Crystal record: Sc2O2IBr (C2/m)

Sc2O2IBr was built from ScOI (C2/m) by replacing 50% of the I by Br in an ordered pattern.

How was it computed?
Structure relaxed by r2SCAN+D3(BJ) in our DFT code. Relaxed separately: the hybrid HSE06+D3(BJ) (our DFT code) and rVV10 (our DFT code).

Computing times, on virtual CPUs of a shared AMD EPYC server
Method | k-points | One run
r2SCAN+D3(BJ) (our DFT code) | 7×4×7 | 1.8 min on 1 CPU
r2SCAN+D3(BJ) (VASP) | 7×4×7 | not given
rVV10 (our DFT code) | 7×4×7 | 72 s on 1 CPU
r2SCAN+D3(BJ)-ATM (our DFT code) | 7×4×7 | 80 s on 1 CPU
r2SCANh (VASP) | 4×2×4 | not given
HSE06+D3(BJ) (our DFT code) | 4×2×4 | 49 s on 2 CPUs
One run is the wall time to compute the 12-atom cell from scratch, at fixed geometry with those k-points, plus any analysis of its bands, orbitals and charges, which differs between methods. Semilocal runs correct the energies, forces and stresses of HSE06+D3(BJ) (our DFT code) for a coarse k-mesh, and a single run's time leaves them out.

A machine-learned potential finds that this structure, once disturbed, distorts and gains at least 24 meV per atom. Spin-orbit coupling is left out of the properties listed below, though the crystal holds I. The formation energy's elemental references include the Br2 molecule and the I2 molecule. HSE06+D3(BJ) (our DFT code): In tests on layered crystals, this functional made a layer's own lattice about 1% too small, and put the layers about 3% too close. The HSE06+D3(BJ) k-mesh is coarse, which can put its gap about 0.05 eV off.

Where are the atoms?
data_Sc2O2IBr
_symmetry_space_group_name_H-M 'C2/m'
_symmetry_Int_Tables_number 12
_cell_length_a 18.992
_cell_length_b 3.792
_cell_length_c 7.115
_cell_angle_alpha 90
_cell_angle_beta 97.52
_cell_angle_gamma 90
loop_
_atom_site_label
_atom_site_fract_x
_atom_site_fract_y
_atom_site_fract_z
O1 0.2559 0 0.3731
O2 0.7454 0 0.1195
Sc1 0.1976 0 0.1085
Sc2 0.1985 0 0.6046
I1 0.0777 0 0.8107
Br1 0.6105 0 0.325

What is known of its stability?
At 0 K, r2SCAN+D3(BJ) finds a vibration that is very soft or unstable.

What does the calculation predict?
Property | r2SCAN+D3(BJ) | HSE06+D3(BJ) | rVV10
Band gap (eV) | 2.35 | 3.19 | 1.89
Formation energy (eV/atom) | −3.045 | −3.017 | −2.902
Volume per atom (Å³) | 21.16 | 20.40 | 21.54
Harmonic-mean electron mass (m_e) | 2.122 | 1.769 | 2.185

In r2SCAN+D3(BJ) the gap is indirect; the valence edge is mainly I p; the conduction edge is mainly Sc d. Local-orbital vdW-DF2 in the program SIESTA disagrees on the volume per atom, giving 23.05 Å³.